Crystal record: SbB3N4 (Pmm2)

SbB3N4 was built from AlB3N4 (Pmm2; itself made from BN by substitution) by replacing Al by Sb.

VASP relaxed the cell in rev-vdW-DF2, with PBE PAW potentials (B, N, Sb), a 520 eV cutoff, Gaussian smearing of 0.1 eV.

Computing times, on virtual CPUs of a shared server
Method | k-points | One run
rev-vdW-DF2 (VASP) | 13×5×8 | 2.4 min on 1 CPU
One run is the wall time to compute the 8-atom cell from scratch, at fixed geometry with those k-points, plus any analysis of its bands, orbitals and charges, which differs between methods.

An atom moved by 1.4 Å as the cell relaxed, so its bonds may not be those that it was built with. The cell's proportions changed by 34% as it relaxed. A machine-learned potential finds that this structure, once disturbed, distorts and gains at least 286 meV per atom. The density of states is a broadened average over interpolated bands, and can be 20% or more from the value at the Fermi level itself.

The crystal is orthorhombic, Pmm2 (No. 25), with a = 2.640 Å, b = 6.535 Å, c = 6.181 Å. Its sites are B 1a (0, 0, 0.201), 1c (1/2, 0, 0.685), 1d (1/2, 1/2, 0.394); N 1b (0, 1/2, 0.285), 1c (1/2, 0, 0.197), 1d (1/2, 1/2, 0.626), 1a (0, 0, 0.692); Sb 1b (0, 1/2, 0.920).

Property | rev-vdW-DF2
Formation energy (eV/atom) | −0.086
Volume per atom (Å³) | 13.33
Density of states at E_F (states/eV per atom) | 0.22

It has no band gap in rev-vdW-DF2, and the states at the Fermi level are mainly N p.